Relaxed structures: Ba2NCl

In Ba2NCl, every Cl atom was replaced by F or Br. Each began in the structure of Ba2NCl, and the atoms and the lattice relaxed within its symmetry.

Ba2NF (R-3m), relaxed in PBEsol (Quantum ESPRESSO):
{"group": "R-3m", "cell": {"a": 3.96, "c": 19.882}, "sites": [["Ba", "6c", 0, 0, 0.2422], ["F", "3a", 0, 0, 0], ["N", "3b", 0, 0, 0.5]]}

Ba2NBr (R-3m), relaxed in PBEsol (Quantum ESPRESSO):
{"group": "R-3m", "cell": {"a": 4.092, "c": 23.53}, "sites": [["Ba", "6c", 0, 0, 0.2288], ["Br", "3a", 0, 0, 0], ["N", "3b", 0, 0, 0.5]]}

Ba2NBr (R-3m), held on the lattice of Ba2NCl, relaxed in r2SCAN (VASP):
{"group": "R-3m", "cell": {"a": 4.1, "c": 22.861}, "sites": [["Ba", "6c", 0, 0, 0.2291], ["Br", "3a", 0, 0, 0], ["N", "3b", 0, 0, 0.5]]}

Ba2NBr (R-3m), held on the lattice of Ba2NCl, relaxed in PBEsol (Quantum ESPRESSO):
{"group": "R-3m", "cell": {"a": 4.062, "c": 22.666}, "sites": [["Ba", "6c", 0, 0, 0.2296], ["Br", "3a", 0, 0, 0], ["N", "3b", 0, 0, 0.5]]}
